Relaxed structures: HfGeO4

One point defect at a time was put into HfGeO4: Ge vacancy; Hf vacancy; Ge-on-Hf antisite. The perfect cell has 24 atoms. Its lattice was held, and the atoms relaxed.

HfGeO4 (I41/a), relaxed in PBEsol (GPAW):
{"group": "I4_1/a", "origin": 2, "cell": {"a": 4.867, "c": 10.478}, "sites": [["Ge", "4a", 0, 0.25, 0.125], ["Hf", "4b", 0, 0.25, 0.625], ["O", "16f", 0.1755, 0.0188, 0.7911]]}

A neutral Ge vacancy in HfGeO4 (I41/a), 24-atom cell, spin-polarized, relaxed in PBEsol (GPAW):
23
Lattice="-2.4336 -2.4336 -5.2388 -2.4336 -2.4336 5.2388 -4.8672 4.8672 0" pbc="T T T"
O -3.809 -1.461 -4.259
O -5.926 1.461 -4.259
Hf -4.833 -2.377 -2.62
Hf -4.901 2.377 -2.62
O -3.205 -1.226 -1.696
O -6.53 1.226 -1.696
O -3.91 -3.483 -1.01
O -5.825 3.483 -1.01
O -5.681 -1.306 -0.892
O -4.054 1.306 -0.892
Hf -2.434 -2.434 0.022
Ge -4.867 0 0.015
O -3.554 -0.817 0.909
O -6.18 0.817 0.909
O -3.506 -3.316 1.712
O -6.086 -1.662 1.727
O -3.648 1.662 1.727
O -6.228 3.316 1.712
Ge -4.733 -2.423 2.627
Ge -5.002 2.423 2.627
O -3.98 -1.069 3.496
O -5.754 1.069 3.496
Hf -4.867 0 5.212

A neutral Hf vacancy in HfGeO4 (I41/a), 24-atom cell, spin-polarized, relaxed in PBEsol (GPAW):
23
Lattice="-2.4336 -2.4336 -5.2388 -2.4336 -2.4336 5.2388 -4.8672 4.8672 0" pbc="T T T"
Hf -4.867 0 -5.202
O -3.715 -1.562 -4.334
O -6.02 1.562 -4.334
Hf -4.803 -2.492 -2.581
Hf -4.931 2.492 -2.581
O -3.617 -0.943 -1.691
O -6.117 0.943 -1.691
O -3.953 -3.729 -1.061
O -5.782 3.729 -1.061
O -5.666 -1.55 -0.788
O -4.069 1.55 -0.788
Ge -4.867 0 -0.377
O -3.692 -0.536 0.988
O -6.042 0.536 0.988
O -3.694 -3.356 1.722
O -6.041 3.356 1.722
O -6.205 -1.533 1.773
O -3.529 1.533 1.773
Ge -4.859 -2.419 2.642
Ge -4.876 2.419 2.642
O -4.045 -1.105 3.505
O -5.689 1.105 3.505
Ge -2.434 -2.434 5.228

A neutral Ge-on-Hf antisite in HfGeO4 (I41/a), 24-atom cell, relaxed in PBEsol (GPAW):
24
Lattice="-2.4336 -2.4336 -5.2388 -2.4336 -2.4336 5.2388 -4.8672 4.8672 0" pbc="T T T"
O -3.715 -1.57 -4.381
O -6.019 1.57 -4.381
Hf -4.795 -2.389 -2.61
Hf -4.94 2.389 -2.61
O -3.338 -1.21 -1.804
O -6.397 1.21 -1.804
O -5.754 -1.3 -0.909
O -3.981 1.3 -0.909
O -3.899 -3.445 -0.782
O -5.836 3.445 -0.782
Ge -4.867 0 -0.045
Ge -2.434 -2.434 0.265
O -3.514 -0.908 0.825
O -6.221 0.908 0.825
O -6.129 -1.497 1.685
O -3.605 1.497 1.685
O -3.504 -3.255 1.786
O -6.231 3.255 1.786
Ge -4.857 -2.383 2.603
Ge -4.877 2.383 2.603
O -3.927 -1.143 3.519
O -5.808 1.143 3.519
Ge -2.434 -2.434 5.163
Hf -4.867 0 5.231
